FeNiBi2O8 (Imm2)

The starting structure is that of FeSbO4 (Imm2), with the Fe on one of its sites replaced by Ni, and Sb replaced by Bi.

Method
VASP relaxed the atoms and the lattice in PBE+U, with PBE PAW potentials (O, Fe_pv, Ni_pv, Bi), a 520 eV cutoff, Gaussian smearing of 0.05 eV, U = 5.3 eV on Fe d, U = 6.2 eV on Ni d and 5×5×5 k-points along the computed cell's own vectors. r2SCAN was run once at that geometry, with no U, from the same starting spins. The spins are collinear and spin–orbit coupling is left out, so no moment has an orbital part. An atom's moment is the part within a sphere round it, so the atoms' moments needn't add up to the cell's. In a test, such moments on V to Ni lay typically 0.2 to 0.4 μB from measured ordered moments. In a test, a search of spin orders like the one below ended with antiparallel spins for three in four known antiferromagnets, and with parallel ones for seven in eight ferromagnets.

Computing times, on virtual CPUs of a shared Intel Xeon server
Method | k-points | Work | Runs | Total CPU time
PBE+U (VASP) | 5×5×5 | 1 cell of 12 atoms, relaxed | 12 | 5.2 h
r2SCAN (VASP) | 5×5×5 | 1 cell of 12 atoms, fixed geometry | 1 | 16 min
A total includes any relaxation, mostly from another method's geometry, and further runs for band edges, spin states, other properties or references, whose cells and meshes can differ.

In a metal, r2SCAN tends to overstate moments. The PBE+U formation energy is against the pure elements, each relaxed by the same method but with no U on Fe or Ni. It includes the fitted corrections of Wang et al. (2021) that the Materials Project uses: −0.687 eV for each O, −2.256 eV for each Fe and −2.541 eV for each Ni. In a test on known compounds, such values lay typically 0.05 eV per atom from measured enthalpies, and over 0.18 in one case of ten. It doesn't show whether the crystal is stable against other compounds.

Results
Net spin moment of the 12-atom cell: PBE+U gives 6.06 μB, r2SCAN gives 5.94 μB
Formation energy: PBE+U gives −1.259 eV/atom
Volume: PBE+U gives 12.54 Å³ per atom

In PBE+U the state given has parallel spins, and no gap or one of under 0.1 eV. Its spins started with sizes of 5 μB on Fe and 3 μB on Ni. The crystal was first relaxed from a start with parallel spins, and two other patterns of signs were then tried at that geometry. The first state is the one given. The nearest other had antiparallel spins that don't cancel, with a net moment of 4.01 μB for this cell, and lay 64 meV per atom of Fe or Ni above it. An order that wasn't tried may lie lower. The relaxation kept the symmetry of the atoms and their starting spins. Any distortions of under 0.02 Å were then averaged out.

Structure
The crystal is orthorhombic (Imm2). Its 12-atom cell in fractional coordinates:
a, b, c = 5.808, 5.808, 5.808 Å; α, β, γ = 107.6°, 108.33°, 112.53°
O 0.7629 0.4586 0.6957
O 0.2374 0.9239 0.6865
O 0.3091 0.5092 0.7999
O 0.8021 0.9904 0.8117
O 0.7093 0.5092 0.2001
O 0.1786 0.9904 0.1883
O 0.7629 0.0672 0.3043
O 0.2374 0.5509 0.3135
Fe 0.9923 0.4923 0.5
Ni 0.7463 0.7463 0
Bi 0.2559 0.2559 0
Bi 0.5055 0.0055 0.5

Spin moments in μB, in the same order of atoms:
PBE+U: −0.01 0.05 −0.02 0.01 −0.02 0.01 −0.01 0.05 4.18 1.66 0.03 0.03
r2SCAN: 0.08 0.07 0.05 0.04 0.05 0.04 0.08 0.07 3.87 1.39 0.03 0.03